Tetragonal MnFe4Co15 from first principles

This crystal was derived from MnFe4Ni15 (P4/mmm) by replacing Ni by Co.

Method
r2SCAN: meta-GGA DFT (VASP), gave the structure
PBEsol: plane-wave DFT (VASP), relaxed for itself
PET-OMat-S: machine-learned potential, relaxed for itself

Computing times, on virtual CPUs of a shared Intel Xeon server
Method | k-points | One run
r2SCAN (VASP) | 10×10×2 | not given
PBEsol (VASP) | 10×10×2 | not given
PET-OMat-S | n/a | under 1 s on 1 CPU
PBEsol+DMFT (w2dynamics) | 10×10×2 | 36 min on 16 CPUs
One run is the wall time to compute the 20-atom cell from scratch, at fixed geometry with those k-points, plus any analysis of its bands, orbitals and charges, which differs between methods. DMFT's k-points and times are for primitive cells, which can have fewer atoms, and one run covers its bands and all the iterations of its loop.

r2SCAN tends to overstate a metal's moments. The formation energy's elemental references include antiferromagnetic fcc Mn. The spins were started parallel, and another order may lie lower.

Structure
The crystal is tetragonal (P4/mmm). Its primitive cell in POSCAR format:
MnFe4Co15
1.0
3.5467 0 0
0 3.5467 0
0 0 17.7507
Mn Fe Co
1 4 15
Direct
0 0 0
0 0 0.2027
0 0 0.7973
0 0 0.4009
0 0 0.5991
0.5 0.5 0
0 0.5 0.5
0.5 0 0.5
0.5 0.5 0.2032
0.5 0.5 0.7968
0.5 0.5 0.4008
0.5 0.5 0.5992
0 0.5 0.1038
0 0.5 0.8962
0.5 0 0.1038
0.5 0 0.8962
0 0.5 0.3017
0 0.5 0.6983
0.5 0 0.3017
0.5 0 0.6983

Properties
Method | Formation energy (eV/atom) | Spin moment per atom (μB) | Volume per atom (Å³) | Bulk modulus (GPa)
r2SCAN | −0.033 | 2.06 | 11.16 | n/a
PBEsol | 0.038 | 1.40 | 10.40 | n/a
PET-OMat-S | 0.021 | n/a | 11.03 | 143

It has no band gap in r2SCAN, and the states at the Fermi level are mainly Co d. The force field MEAM disagrees on the bulk modulus, giving 207 GPa. PBEsol in the program GPAW has no result, as it didn't converge within the allowed steps. Dynamical mean-field theory (PBEsol+DMFT in w2dynamics; U = 7.3 eV and J = 0.88 eV on Co d; U = 6.6 eV and J = 0.82 eV on Fe d; U = 6 eV and J = 0.76 eV on Mn d) describes the paramagnet at 600 K. Such results depend on U and J. The paramagnet is a bad metal, in which d electrons of Mn and Fe scatter too strongly to form quasiparticles, so it has no mass enhancement. It has unscreened d moments of up to 3.0 μB.

Stability
At 0 K, PET-OMat-S finds no imaginary vibration in a supercell of 80 atoms.